Relaxed structures: KBe2BO3F2

In KBe2BO3F2, one O atom in 12 was replaced by H, N or As. All runs used one cell of 36 atoms, in which the atoms and the lattice relaxed.

H substituting for O in KBe2BO3F2 (R32), 1 in 12, spin-polarized, relaxed in PBEsol (Quantum ESPRESSO):
36
Lattice="-0.0209 -5.0079 -6.411 -4.3474 2.4859 -6.411 4.4594 2.5747 -6.4508" pbc="T T T"
K 0.175 0.011 -19.037
Be 0.085 0.017 -15.61
F 0.083 -0.099 -14.083
K 0.018 -2.448 -12.842
K -2.012 1.067 -12.842
F 2.101 -0.983 -11.691
F 0.184 2.123 -11.741
F -2.049 -1.33 -11.601
Be 0.1 2.49 -10.256
Be 2.168 -1.085 -10.17
Be -2.151 -1.273 -10.074
O 0.938 3.823 -9.936
O 2.897 -2.483 -9.766
O -1.478 2.644 -9.824
O -3.729 -1.108 -9.617
O -1.37 0.049 -9.506
O 3.021 0.184 -9.537
O 0.703 -1.092 -9.449
B -0.005 0.074 -9.415
O -1.525 -2.595 -9.336
O 0.664 1.278 -9.286
Be -2.216 1.379 -9.103
Be 0.048 -2.536 -9.017
Be 2.159 1.287 -8.719
F -2.271 1.488 -7.582
F 0.323 -2.792 -7.532
F 2.356 1.219 -7.236
K -2.19 -1.354 -6.647
F 0.042 -0.117 -5.626
Be 0.081 0.087 -4.142
O 0.836 1.378 -3.575
B 2.214 1.355 -3.447
O 0.605 -1.21 -3.325
B -0.066 -2.407 -3.206
H -1.513 0.099 -3.206
B -2.136 1.178 -3.206

N substituting for O in KBe2BO3F2 (R32), 1 in 12, spin-polarized, relaxed in PBEsol (Quantum ESPRESSO):
36
Lattice="0.0069 -5.1406 -6.2896 -4.4484 2.5762 -6.2896 4.4106 2.5465 -6.2755" pbc="T T T"
K 0.009 -0.046 -18.733
Be -0.054 -0.005 -15.209
F -0.018 -0.113 -13.684
K -2.195 1.203 -12.572
F -2.145 -1.341 -11.46
F 2.16 -1.206 -11.508
F 0.019 2.359 -11.535
Be 2.174 -1.256 -9.977
Be -0.017 2.535 -10.016
Be -2.221 -1.256 -9.936
O 0.785 3.905 -9.609
O 2.869 -2.653 -9.481
O -1.569 2.684 -9.491
B -2.256 -3.786 -9.434
O -3.771 -1.161 -9.434
O 0.657 -1.176 -9.364
O -1.396 0.03 -9.374
B -0.023 0.02 -9.337
O 3.029 -0.017 -9.347
O 0.655 1.218 -9.271
O -1.577 -2.604 -9.246
Be -2.258 1.33 -8.877
Be 0.01 -2.594 -8.839
Be 2.214 1.268 -8.725
F 0.145 -2.713 -7.319
F -2.294 1.367 -7.347
F 2.27 1.252 -7.194
K -2.216 -1.331 -6.411
K -0.005 2.537 -6.283
F -0.03 -0.076 -5.371
Be -0.016 -0.019 -3.841
O 0.808 1.306 -3.294
O 0.69 -1.368 -3.218
B 2.184 1.294 -3.228
B -0.01 -2.548 -3.145
N -1.544 0.111 -3.145

As substituting for O in KBe2BO3F2 (R32), 1 in 12, spin-polarized, relaxed in PBEsol (Quantum ESPRESSO):
36
Lattice="0.2578 -5.3074 -6.937 -4.2873 2.4127 -6.5592 4.6653 2.3243 -6.8713" pbc="T T T"
B 2.531 -1.6 -17.307
O 1.219 -1.684 -16.911
O 1.133 0.924 -16.662
Be 0.416 -0.466 -16.189
F 0.461 -0.603 -14.65
K -1.624 0.625 -13.45
F 2.535 -1.57 -12.3
F -2.219 -1.494 -12.055
F -0.047 2.306 -12.064
Be 2.482 -1.55 -10.766
Be -2.045 -1.478 -10.539
Be 0.126 2.331 -10.547
B 2.504 -4.105 -10.241
O 0.93 -1.45 -10.224
B 4.724 -0.306 -10.176
O 3.158 -2.907 -10.141
B 0.258 -0.259 -10.113
O 3.345 -0.294 -10.121
O -1.117 -0.234 -10.055
O -1.341 -2.877 -9.993
O 0.935 0.945 -10.033
Be 2.543 1.067 -9.767
O -1.338 2.432 -9.825
Be 0.278 -2.885 -9.688
Be -1.971 1 -9.389
F 2.835 1.604 -8.385
F 0.476 -2.96 -8.154
F -1.958 0.87 -7.877
K -1.802 -1.978 -7.243
K 0.606 2.166 -6.91
K -3.967 2.189 -6.598
F 1.095 -0.153 -5.674
As -1.728 0.156 -4.899
Be 0.463 -0.163 -4.284
O 0.782 -1.47 -3.419
O 0.87 1.187 -3.449
